Relaxed structures: SiC

Biaxial strain was applied to SiC in the (0001) plane. Positive strain is tensile. The atoms and the rest of the lattice relaxed, so that the only stress is the imposed one.

SiC (P3m1), -1.5% biaxial strain in the (0001) plane, relaxed in PBE (VASP):
{"group": "P3m1", "cell": {"a": 3.048, "c": 12.696}, "sites": [["C", "1a", 0, 0, 0.5493], ["C", "1a", 0, 0, 0.9501], ["C", "1b", "1/3", "2/3", 0.1498], ["C", "1b", "1/3", "2/3", 0.7497], ["C", "1c", "2/3", "1/3", 0.3496], ["Si", "1a", 0, 0, 0.4001], ["Si", "1a", 0, 0, 0.8005], ["Si", "1b", "1/3", "2/3", 0.0006], ["Si", "1b", "1/3", "2/3", 0.6001], ["Si", "1c", "2/3", "1/3", 0.2003]]}

SiC (P3m1), -0.75% biaxial strain in the (0001) plane, relaxed in PBE (VASP):
{"group": "P3m1", "cell": {"a": 3.071, "c": 12.677}, "sites": [["C", "1a", 0, 0, 0.5495], ["C", "1a", 0, 0, 0.9503], ["C", "1b", "1/3", "2/3", 0.1499], ["C", "1b", "1/3", "2/3", 0.7499], ["C", "1c", "2/3", "1/3", 0.3498], ["Si", "1a", 0, 0, 0.3999], ["Si", "1a", 0, 0, 0.8003], ["Si", "1b", "1/3", "2/3", 0.0004], ["Si", "1b", "1/3", "2/3", 0.5999], ["Si", "1c", "2/3", "1/3", 0.2001]]}

SiC (P3m1), +0.75% biaxial strain in the (0001) plane, relaxed in PBE (VASP):
{"group": "P3m1", "cell": {"a": 3.118, "c": 12.641}, "sites": [["C", "1a", 0, 0, 0.5498], ["C", "1a", 0, 0, 0.9507], ["C", "1b", "1/3", "2/3", 0.1503], ["C", "1b", "1/3", "2/3", 0.7503], ["C", "1c", "2/3", "1/3", 0.3501], ["Si", "1a", 0, 0, 0.3995], ["Si", "1a", 0, 0, 0.8], ["Si", "1b", "1/3", "2/3", 0], ["Si", "1b", "1/3", "2/3", 0.5996], ["Si", "1c", "2/3", "1/3", 0.1998]]}

SiC (P3m1), +1.5% biaxial strain in the (0001) plane, relaxed in PBE (VASP):
{"group": "P3m1", "cell": {"a": 3.141, "c": 12.624}, "sites": [["C", "1a", 0, 0, 0.5499], ["C", "1a", 0, 0, 0.9509], ["C", "1b", "1/3", "2/3", 0.1505], ["C", "1b", "1/3", "2/3", 0.7504], ["C", "1c", "2/3", "1/3", 0.3502], ["Si", "1a", 0, 0, 0.3993], ["Si", "1a", 0, 0, 0.7998], ["Si", "1b", "1/3", "2/3", 0.5994], ["Si", "1b", "1/3", "2/3", 0.9999], ["Si", "1c", "2/3", "1/3", 0.1996]]}

SiC (P3m1), +1.5% biaxial strain in the (0001) plane, other dimensions held, relaxed in PBE (VASP):
{"group": "P3m1", "cell": {"a": 3.141, "c": 12.659}, "sites": [["C", "1a", 0, 0, 0.5499], ["C", "1a", 0, 0, 0.9508], ["C", "1b", "1/3", "2/3", 0.1504], ["C", "1b", "1/3", "2/3", 0.7504], ["C", "1c", "2/3", "1/3", 0.3502], ["Si", "1a", 0, 0, 0.3994], ["Si", "1a", 0, 0, 0.7999], ["Si", "1b", "1/3", "2/3", 0.5995], ["Si", "1b", "1/3", "2/3", 0.9999], ["Si", "1c", "2/3", "1/3", 0.1997]]}
